Relaxed structures: Cu2ZnSnO4

In Cu2ZnSnO4, one Zn atom in 4 was replaced by Al, Ga or Cd. All runs used one cell of 32 atoms, in which the atoms and the lattice relaxed.

Cu2ZnSnO4 (C2/m), relaxed in r2SCAN+D3(BJ)-ATM:
{"group": "C2/m", "cell": {"a": 11.684, "b": 3.149, "c": 5.433, "beta": 99.68}, "sites": [["Cu", "4i", 0.2456, 0, 0.2661], ["O", "4i", 0.0869, 0, 0.205], ["O", "4i", 0.0944, 0.5, 0.6891], ["Sn", "2c", 0, 0, 0.5], ["Zn", "2b", 0, 0.5, 0]]}

Cu2ZnSnO4 (C2/m), relaxed in HSE06:
{"group": "C2/m", "cell": {"a": 11.695, "b": 3.167, "c": 5.499, "beta": 99.83}, "sites": [["Cu", "4i", 0.2451, 0, 0.2642], ["O", "4i", 0.0856, 0, 0.2077], ["O", "4i", 0.0942, 0.5, 0.6854], ["Sn", "2c", 0, 0, 0.5], ["Zn", "2b", 0, 0.5, 0]]}

Al substituting for Zn in Cu2ZnSnO4 (C2/m), 1 in 4, relaxed in r2SCAN:
{"group": "P-1", "cell": {"a": 7.49, "b": 7.532, "c": 8.307, "alpha": 66.34, "beta": 76.83, "gamma": 67.14}, "sites": [["Al", "1g", 0, 0.5, 0.5], ["Cu", "2i", 0.0748, 0.9305, 0.1947], ["Cu", "2i", 0.1858, 0.8053, 0.5518], ["Cu", "2i", 0.3126, 0.6933, 0.9354], ["Cu", "2i", 0.4219, 0.5692, 0.3206], ["O", "2i", 0.0432, 0.6272, 0.642], ["O", "2i", 0.0711, 0.2472, 0.7075], ["O", "2i", 0.1646, 0.5213, 0.0249], ["O", "2i", 0.2062, 0.1156, 0.0896], ["O", "2i", 0.2699, 0.4001, 0.4157], ["O", "2i", 0.3359, 0.9764, 0.4746], ["O", "2i", 0.4143, 0.2734, 0.7724], ["O", "2i", 0.456, 0.8659, 0.8393], ["Sn", "2i", 0.1247, 0.3762, 0.8729], ["Sn", "2i", 0.3725, 0.1263, 0.6238], ["Zn", "1d", 0.5, 0, 0], ["Zn", "2i", 0.2514, 0.249, 0.2487]]}

Al substituting for Zn in Cu2ZnSnO4 (C2/m), 1 in 4, relaxed in PBEsol:
{"group": "P-1", "cell": {"a": 7.48, "b": 7.522, "c": 8.317, "alpha": 66.23, "beta": 76.81, "gamma": 67.33}, "sites": [["Al", "1g", 0, 0.5, 0.5], ["Cu", "2i", 0.0758, 0.9298, 0.1953], ["Cu", "2i", 0.1873, 0.8039, 0.5511], ["Cu", "2i", 0.3117, 0.6939, 0.935], ["Cu", "2i", 0.4218, 0.5692, 0.3229], ["O", "2i", 0.043, 0.6286, 0.6412], ["O", "2i", 0.0696, 0.2468, 0.7075], ["O", "2i", 0.1661, 0.5211, 0.0256], ["O", "2i", 0.2075, 0.1139, 0.0914], ["O", "2i", 0.2701, 0.401, 0.4148], ["O", "2i", 0.3344, 0.9766, 0.4737], ["O", "2i", 0.4164, 0.2727, 0.7729], ["O", "2i", 0.4568, 0.8638, 0.8408], ["Sn", "2i", 0.125, 0.3758, 0.8733], ["Sn", "2i", 0.3724, 0.1255, 0.6243], ["Zn", "1d", 0.5, 0, 0], ["Zn", "2i", 0.2512, 0.2495, 0.2491]]}

Al substituting for Zn in Cu2ZnSnO4 (C2/m), 1 in 4, relaxed in HSE06:
{"group": "P-1", "cell": {"a": 7.498, "b": 7.547, "c": 8.339, "alpha": 66.52, "beta": 76.75, "gamma": 67.28}, "sites": [["Al", "1g", 0, 0.5, 0.5], ["Cu", "2i", 0.0706, 0.9347, 0.1911], ["Cu", "2i", 0.1867, 0.8033, 0.557], ["Cu", "2i", 0.3118, 0.6951, 0.932], ["Cu", "2i", 0.4259, 0.5644, 0.3207], ["O", "2i", 0.0433, 0.625, 0.644], ["O", "2i", 0.0721, 0.2467, 0.708], ["O", "2i", 0.1634, 0.5221, 0.0232], ["O", "2i", 0.2048, 0.1184, 0.0869], ["O", "2i", 0.2701, 0.3981, 0.4171], ["O", "2i", 0.3373, 0.9753, 0.4764], ["O", "2i", 0.4119, 0.2752, 0.7712], ["O", "2i", 0.4552, 0.8693, 0.8366], ["Sn", "2i", 0.1239, 0.3765, 0.8726], ["Sn", "2i", 0.3726, 0.1272, 0.6232], ["Zn", "1d", 0.5, 0, 0], ["Zn", "2i", 0.2516, 0.2484, 0.2484]]}

Ga substituting for Zn in Cu2ZnSnO4 (C2/m), 1 in 4, relaxed in r2SCAN:
{"group": "P-1", "cell": {"a": 7.507, "b": 7.55, "c": 8.346, "alpha": 66.53, "beta": 76.73, "gamma": 67.33}, "sites": [["Cu", "2i", 0.0704, 0.9371, 0.1892], ["Cu", "2i", 0.1883, 0.8038, 0.5581], ["Cu", "2i", 0.3102, 0.696, 0.9324], ["Cu", "2i", 0.4291, 0.5632, 0.3223], ["Ga", "1g", 0, 0.5, 0.5], ["O", "2i", 0.0431, 0.629, 0.6493], ["O", "2i", 0.076, 0.2388, 0.715], ["O", "2i", 0.164, 0.5225, 0.0246], ["O", "2i", 0.2078, 0.1163, 0.0896], ["O", "2i", 0.2786, 0.3934, 0.4144], ["O", "2i", 0.3357, 0.9771, 0.4748], ["O", "2i", 0.4139, 0.2732, 0.7726], ["O", "2i", 0.4563, 0.8659, 0.8395], ["Sn", "2i", 0.1255, 0.3749, 0.875], ["Sn", "2i", 0.3742, 0.124, 0.6252], ["Zn", "1d", 0.5, 0, 0], ["Zn", "2i", 0.2523, 0.2494, 0.2481]]}

Ga substituting for Zn in Cu2ZnSnO4 (C2/m), 1 in 4, relaxed in PBEsol:
{"group": "P-1", "cell": {"a": 7.496, "b": 7.537, "c": 8.355, "alpha": 66.47, "beta": 76.74, "gamma": 67.55}, "sites": [["Cu", "2i", 0.0699, 0.938, 0.1884], ["Cu", "2i", 0.1911, 0.801, 0.559], ["Cu", "2i", 0.3078, 0.6983, 0.9306], ["Cu", "2i", 0.4303, 0.5619, 0.3256], ["Ga", "1g", 0, 0.5, 0.5], ["O", "2i", 0.0427, 0.6305, 0.6489], ["O", "2i", 0.0746, 0.2381, 0.7152], ["O", "2i", 0.1654, 0.5226, 0.0252], ["O", "2i", 0.2089, 0.1148, 0.091], ["O", "2i", 0.279, 0.394, 0.4134], ["O", "2i", 0.3343, 0.977, 0.474], ["O", "2i", 0.4158, 0.2728, 0.773], ["O", "2i", 0.4569, 0.8642, 0.8408], ["Sn", "2i", 0.1258, 0.3745, 0.8753], ["Sn", "2i", 0.3741, 0.1233, 0.6256], ["Zn", "1d", 0.5, 0, 0], ["Zn", "2i", 0.2522, 0.2498, 0.2483]]}

Ga substituting for Zn in Cu2ZnSnO4 (C2/m), 1 in 4, relaxed in HSE06:
{"group": "P-1", "cell": {"a": 7.516, "b": 7.565, "c": 8.38, "alpha": 66.7, "beta": 76.62, "gamma": 67.49}, "sites": [["Cu", "2i", 0.0676, 0.94, 0.1863], ["Cu", "2i", 0.1875, 0.8035, 0.5617], ["Cu", "2i", 0.3112, 0.696, 0.9315], ["Cu", "2i", 0.4311, 0.5602, 0.3206], ["Ga", "1g", 0, 0.5, 0.5], ["O", "2i", 0.0433, 0.6265, 0.6511], ["O", "2i", 0.0772, 0.2385, 0.7156], ["O", "2i", 0.1629, 0.5231, 0.0233], ["O", "2i", 0.2063, 0.1191, 0.087], ["O", "2i", 0.2785, 0.3914, 0.4161], ["O", "2i", 0.337, 0.9761, 0.4766], ["O", "2i", 0.4118, 0.2748, 0.7715], ["O", "2i", 0.4559, 0.869, 0.8371], ["Sn", "2i", 0.125, 0.3752, 0.8748], ["Sn", "2i", 0.3745, 0.1247, 0.6249], ["Zn", "1d", 0.5, 0, 0], ["Zn", "2i", 0.2522, 0.2486, 0.248]]}

Cd substituting for Zn in Cu2ZnSnO4 (C2/m), 1 in 4, relaxed in r2SCAN:
{"group": "P-1", "cell": {"a": 7.5, "b": 7.56, "c": 8.461, "alpha": 67.36, "beta": 76.26, "gamma": 68.36}, "sites": [["Cd", "1g", 0, 0.5, 0.5], ["Cu", "2i", 0.0511, 0.96, 0.1686], ["Cu", "2i", 0.1934, 0.7992, 0.5863], ["Cu", "2i", 0.3073, 0.7038, 0.9245], ["Cu", "2i", 0.4542, 0.5384, 0.3236], ["O", "2i", 0.0428, 0.6331, 0.6801], ["O", "2i", 0.0953, 0.2138, 0.7382], ["O", "2i", 0.1648, 0.5258, 0.0245], ["O", "2i", 0.2094, 0.1196, 0.0871], ["O", "2i", 0.312, 0.3643, 0.4109], ["O", "2i", 0.3327, 0.9782, 0.4784], ["O", "2i", 0.415, 0.2745, 0.7737], ["O", "2i", 0.4594, 0.8707, 0.8379], ["Sn", "2i", 0.1275, 0.3725, 0.8802], ["Sn", "2i", 0.3809, 0.1207, 0.6276], ["Zn", "1d", 0.5, 0, 0], ["Zn", "2i", 0.2511, 0.2488, 0.2489]]}

Cd substituting for Zn in Cu2ZnSnO4 (C2/m), 1 in 4, relaxed in PBEsol:
{"group": "P-1", "cell": {"a": 7.479, "b": 7.552, "c": 8.463, "alpha": 67.38, "beta": 76.32, "gamma": 68.53}, "sites": [["Cd", "1g", 0, 0.5, 0.5], ["Cu", "2i", 0.0486, 0.963, 0.1661], ["Cu", "2i", 0.1954, 0.7972, 0.5889], ["Cu", "2i", 0.3052, 0.706, 0.922], ["Cu", "2i", 0.4567, 0.536, 0.3254], ["O", "2i", 0.0421, 0.6341, 0.6793], ["O", "2i", 0.0936, 0.2139, 0.7376], ["O", "2i", 0.1666, 0.5255, 0.0252], ["O", "2i", 0.2098, 0.1187, 0.0878], ["O", "2i", 0.3115, 0.3653, 0.4099], ["O", "2i", 0.3309, 0.9786, 0.4777], ["O", "2i", 0.4165, 0.2743, 0.7743], ["O", "2i", 0.4597, 0.8698, 0.8387], ["Sn", "2i", 0.1273, 0.3725, 0.8801], ["Sn", "2i", 0.3809, 0.1208, 0.6275], ["Zn", "1d", 0.5, 0, 0], ["Zn", "2i", 0.2512, 0.2488, 0.2488]]}

Cd substituting for Zn in Cu2ZnSnO4 (C2/m), 1 in 4, relaxed in r2SCAN+D3(BJ)-ATM:
{"group": "P-1", "cell": {"a": 7.486, "b": 7.546, "c": 8.429, "alpha": 67.3, "beta": 76.32, "gamma": 68.21}, "sites": [["Cd", "1g", 0, 0.5, 0.5], ["Cu", "2i", 0.0517, 0.9592, 0.1692], ["Cu", "2i", 0.193, 0.8, 0.5854], ["Cu", "2i", 0.3079, 0.7027, 0.9254], ["Cu", "2i", 0.4536, 0.5394, 0.3229], ["O", "2i", 0.043, 0.6337, 0.6797], ["O", "2i", 0.0952, 0.2139, 0.7381], ["O", "2i", 0.1651, 0.5253, 0.0252], ["O", "2i", 0.2095, 0.1188, 0.0878], ["O", "2i", 0.3122, 0.3649, 0.4105], ["O", "2i", 0.3323, 0.9789, 0.4778], ["O", "2i", 0.4154, 0.2738, 0.7742], ["O", "2i", 0.4594, 0.8697, 0.8386], ["Sn", "2i", 0.1276, 0.3723, 0.8803], ["Sn", "2i", 0.381, 0.1205, 0.6278], ["Zn", "1d", 0.5, 0, 0], ["Zn", "2i", 0.251, 0.2489, 0.2489]]}

Cd substituting for Zn in Cu2ZnSnO4 (C2/m), 1 in 4, relaxed in HSE06:
{"group": "P-1", "cell": {"a": 7.532, "b": 7.563, "c": 8.495, "alpha": 67.3, "beta": 75.99, "gamma": 68.49}, "sites": [["Cd", "1g", 0, 0.5, 0.5], ["Cu", "2i", 0.0547, 0.9571, 0.1708], ["Cu", "2i", 0.1917, 0.8, 0.5829], ["Cu", "2i", 0.309, 0.7026, 0.9264], ["Cu", "2i", 0.4507, 0.5411, 0.3232], ["O", "2i", 0.0429, 0.631, 0.6803], ["O", "2i", 0.0962, 0.2135, 0.7389], ["O", "2i", 0.1625, 0.5274, 0.0226], ["O", "2i", 0.2095, 0.1218, 0.0854], ["O", "2i", 0.3107, 0.3635, 0.4127], ["O", "2i", 0.3353, 0.9764, 0.4796], ["O", "2i", 0.4127, 0.2759, 0.7717], ["O", "2i", 0.4591, 0.8726, 0.8364], ["Sn", "2i", 0.1274, 0.3728, 0.8797], ["Sn", "2i", 0.3802, 0.1208, 0.6275], ["Zn", "1d", 0.5, 0, 0], ["Zn", "2i", 0.2512, 0.2487, 0.2488]]}
